Relaxed structures: Pd

In pure Pd, a fraction x of the Pd atoms was replaced by Au. Every composition used one cell of 4 atoms, and the atoms and the lattice relaxed.

Pd (Fm-3m), relaxed in rev-vdW-DF2 (Quantum ESPRESSO):
{"group": "Fm-3m", "cell": {"a": 3.917}, "sites": [["Pd", "4a", 0, 0, 0]]}

Pd3Au (Pm-3m), relaxed in PBEsol (VASP):
{"group": "Pm-3m", "cell": {"a": 3.925}, "sites": [["Au", "1a", 0, 0, 0], ["Pd", "3c", 0, 0.5, 0.5]]}

Pd3Au (Pm-3m), relaxed in rev-vdW-DF2 (Quantum ESPRESSO):
{"group": "Pm-3m", "cell": {"a": 3.967}, "sites": [["Au", "1a", 0, 0, 0], ["Pd", "3c", 0, 0.5, 0.5]]}

PdAu (P4/mmm), relaxed in rev-vdW-DF2 (Quantum ESPRESSO):
{"group": "P4/mmm", "cell": {"a": 2.844, "c": 4.005}, "sites": [["Au", "1a", 0, 0, 0], ["Pd", "1d", 0.5, 0.5, 0.5]]}

PdAu3 (Pm-3m), relaxed in PBEsol (VASP):
{"group": "Pm-3m", "cell": {"a": 4.026}, "sites": [["Au", "3d", 0, 0, 0.5], ["Pd", "1b", 0.5, 0.5, 0.5]]}

PdAu3 (Pm-3m), relaxed in rev-vdW-DF2 (Quantum ESPRESSO):
{"group": "Pm-3m", "cell": {"a": 4.069}, "sites": [["Au", "3d", 0, 0, 0.5], ["Pd", "1b", 0.5, 0.5, 0.5]]}
